B6NAs5 (Pmm2)

This crystal was modelled from B6NP5 (Pmm2; itself made from BP by substitution) by replacing P by As.

How was it computed?
r2SCAN: meta-GGA DFT (VASP), gave the structure
HSE06: hybrid DFT (VASP), at the r2SCAN geometry
PBEsol: plane-wave DFT (VASP), relaxed for itself

Computing times, on virtual CPUs of a shared Intel Xeon server
Method | k-points | One run
r2SCAN (VASP) | 10×3×7 | not given
r2SCAN (GPAW) | 10×3×7 | 6.2 min on 8 CPUs
PBEsol (VASP) | 10×3×7 | not given
TASK (VASP) | 10×3×7 | not given
HSE06 (VASP) | 6×2×4 | not given
RPA@r2SCAN (VASP) | n/a | not given
One run is the wall time to compute the 12-atom cell from scratch, at fixed geometry with those k-points, plus any analysis of its bands, orbitals and charges, which differs between methods. The RPA's time for a cell covers about twenty starts of its program, on the primitive cell and several k-meshes, which count as one run.

A machine-learned potential finds that this structure, once disturbed, distorts and gains at least 63 meV per atom.

Where are the atoms?
data_B6NAs5
_symmetry_space_group_name_H-M 'Pmm2'
_symmetry_Int_Tables_number 25
_cell_length_a 3.285
_cell_length_b 9.823
_cell_length_c 4.587
_cell_angle_alpha 90
_cell_angle_beta 90
_cell_angle_gamma 90
loop_
_atom_site_label
_atom_site_fract_x
_atom_site_fract_y
_atom_site_fract_z
B1 0 0 0.9881
B2 0.5 0.1719 0.4851
B3 0 0.3675 0.9783
B4 0.5 0.5 0.5666
N1 0 0.5 0.7781
As1 0.5 0 0.243
As2 0 0.1786 0.7445
As3 0.5 0.3481 0.2541

What is known of its stability?
At 0 K, PBEsol finds it unstable, with imaginary vibration at the zone centre (down to 312i cm⁻¹). The RPA's numerical error is about 5 meV per atom in a crystal with a clear gap and 15 in one without, or at times three times that, so it doesn't resolve smaller differences. In RPA@r2SCAN (VASP), at the r2SCAN geometry, this crystal's formation energy from the elements is −0.063 eV/atom.

What does the calculation predict?
Property | r2SCAN | HSE06 | PBEsol
Band gap (eV) | 0.59 | 1.17 | 0.21
Formation energy (eV/atom) | −0.032 | n/a | 0.014
Volume per atom (Å³) | 12.33 | n/a | 12.23
Harmonic-mean electron mass (m_e) | 0.369 | n/a | n/a

In r2SCAN the gap is direct; the valence edge is mainly As p and B p. TASK in the program GPAW has no result, as it didn't converge within the allowed steps.